Crystal record: Ga2Al2In3P7 (Imm2)

Ga2Al2In3P7 was derived from Ga2Al5P7 (Imm2; itself made from AlP by substitution) by replacing 60% of the Al by In in an ordered pattern.

Method
Our DFT code relaxed the cell in HSE06, with our DFT code's soft PAW datasets, plane waves to 420 eV, Gaussian smearing of 0.02 eV, and energies, forces and stresses corrected to twice the k-points along each axis by r2SCAN's change. A copy was also relaxed with r2SCAN (our DFT code) and the machine-learned potential PET-OMat-S.

Computing times, on virtual CPUs of a shared Intel Xeon server
Method | k-points | One run
HSE06 (our DFT code) | 3×3×3 | 2.4 min on 2 CPUs
r2SCAN (our DFT code) | 6×6×6 | 4.6 min on 2 CPUs
r2SCAN+D4 (our DFT code) | 6×6×6 | 5.4 min on 6 CPUs
mTASK (VASP) | 6×6×6 | not given
DD-r2SCANH (our DFT code) | 3×3×3 | 3.4 min on 2 CPUs
PET-OMat-S | n/a | under 1 s on 1 CPU
One run is the wall time to compute the 14-atom cell from scratch, at fixed geometry with those k-points, plus any analysis of its bands, orbitals and charges, which differs between methods. One run of DD-r2SCANH (our DFT code) leaves out the run for its permittivity. Semilocal runs correct the energies, forces and stresses of HSE06 (our DFT code) for a coarse k-mesh, and a single run's time leaves them out.

The formation energy's elemental references include orthorhombic P. The HSE06 k-mesh is coarse, which can put its gap about 0.1 eV off. A review of the runs doubts the band gap from LDA (CP2K), as the result may owe much to the strain of another method's geometry.

Structure
{"space_group": "Imm2 (No. 44)", "abc_angstrom": [3.99, 27.952, 5.658], "angles": [90, 90, 90], "sites": [["In", "4d", 0, 0.3545, 0.0006], ["Al", "4d", 0, 0.0716, 0.9977], ["In", "2b", 0.5, 0, 0.4985], ["P", "4d", 0, 0.1429, 0.2263], ["P", "4d", 0, 0.4275, 0.268], ["P", "2a", 0, 0, 0.2249], ["P", "4d", 0, 0.281, 0.2675], ["Ga", "4d", 0, 0.2149, 0.0033]]}

Properties
Property | HSE06 | r2SCAN | PET-OMat-S
Band gap (eV) | 2.27 | 1.87 | n/a
Formation energy (eV/atom) | −0.488 | −0.510 | −0.389
Volume per atom (Å³) | 22.54 | 22.53 | 23.06
Bulk modulus (GPa) | n/a | n/a | 70

Local-orbital LDA in the program CP2K disagrees on the band gap, giving 1.21 eV.

Stability
At 0 K, HSE06 finds no imaginary vibration at the zone centre.